Relaxed structures: CdSe

Films of CdSe with (10-10) faces were cut to different thicknesses. Each has the bulk's composition, and bare surfaces. The in-plane lattice was held at the bulk's, and all atoms relaxed.

The (10-10) surface of CdSe (P63mc), 18.7 Å film, relaxed in PBEsol (GPAW):
20
Lattice="4.2958 0 0 0 7.0119 0 0 0 29.1671" pbc="T T F"
Se 2.148 6.259 6.281
Cd 2.148 3.902 7.16
Cd 0 6.894 7.625
Se 0 2.584 7.794
Se 0 6.095 10.172
Cd 0 3.455 10.301
Cd 2.148 6.939 11.43
Se 2.148 2.569 11.521
Se 2.148 6.087 13.926
Cd 2.148 3.453 14.002
Se 0 2.581 15.241
Cd 0 6.959 15.165
Se 0 6.075 17.646
Cd 0 3.433 17.737
Cd 2.148 6.961 18.866
Se 2.148 2.589 18.995
Se 2.148 6.09 21.373
Cd 2.148 3.388 21.542
Cd 0 0.396 22.007
Se 0 2.753 22.886
